Relaxed structures: RuTlF6

Films of RuTlF6 with (11-20) faces were cut to different thicknesses. Each has the bulk's composition, and bare surfaces. Indices refer to the conventional cell of the ordered crystal (R-3m). The in-plane lattice was held at the bulk's, and all atoms relaxed.

The (11-20) surface of RuTlF6 (R-3m), 3.8 Å film, spin-polarized, relaxed in PBEsol (GPAW):
8
Lattice="5.0918 -0.0003 0 -1.4091 6.5338 0 0 0 15.6073" pbc="T T F"
F 3.565 0.865 6.504
F 0.118 5.668 6.504
Ru 2.546 0 7.804
F 1.396 1.482 7.804
Tl -0.705 3.267 7.804
F 2.286 5.052 7.804
F 3.565 0.865 9.103
F 0.118 5.668 9.103

The (11-20) surface of RuTlF6 (R-3m), 7.7 Å film, spin-polarized, relaxed in PBEsol (GPAW):
16
Lattice="5.0918 -0.0003 0 -1.4091 6.5338 0 0 0 19.4487" pbc="T T F"
F 3.694 0.68 6.418
F -0.011 5.853 6.418
Ru 2.546 0 7.689
F 1.658 1.646 7.708
F 2.024 4.887 7.708
Tl -0.705 3.267 8.066
F 3.701 0.669 9.028
F -0.018 5.865 9.028
F 0.686 2.598 10.421
F 2.996 3.936 10.421
Tl 0 0 11.383
F 2.729 1.621 11.74
F 0.954 4.913 11.74
Ru 1.841 3.267 11.76
F 0.693 2.587 13.031
F 2.989 3.947 13.031

The (11-20) surface of RuTlF6 (R-3m), 11.5 Å film, spin-polarized, relaxed in PBEsol (GPAW):
24
Lattice="5.0918 -0.0003 0 -1.4091 6.5338 0 0 0 23.2901" pbc="T T F"
F 3.687 0.692 6.455
F -0.004 5.842 6.455
Ru 2.546 0 7.736
F 1.648 1.643 7.745
F 2.035 4.891 7.745
Tl -0.705 3.267 7.914
F 3.696 0.677 9.061
F -0.013 5.856 9.061
F 0.642 2.675 10.342
F 3.041 3.858 10.342
Tl 0 0 11.645
F 2.61 1.569 11.645
Ru 1.841 3.267 11.645
F 1.073 4.965 11.645
F 0.642 2.675 12.948
F 3.041 3.858 12.948
F 3.696 0.677 14.229
F -0.013 5.856 14.229
Tl -0.705 3.267 15.376
F 1.648 1.643 15.545
F 2.035 4.891 15.545
Ru 2.546 0 15.555
F 3.687 0.692 16.835
F -0.004 5.842 16.835
